Relaxed structures: ZrTiO4

In ZrTiO4, every O atom was replaced by S or Se. Each began in the structure of ZrTiO4, and the atoms and the lattice relaxed within its symmetry.

ZrTiSe4 (P-4m2), unstable to distortion according to a learned potential, relaxed in PBEsol (GPAW):
{"group": "P-4m2", "cell": {"a": 4.499, "c": 6.504}, "sites": [["Se", "2g", 0, 0.5, 0.3048], ["Se", "2g", 0, 0.5, 0.7866], ["Ti", "1c", 0.5, 0.5, 0.5], ["Zr", "1a", 0, 0, 0]]}
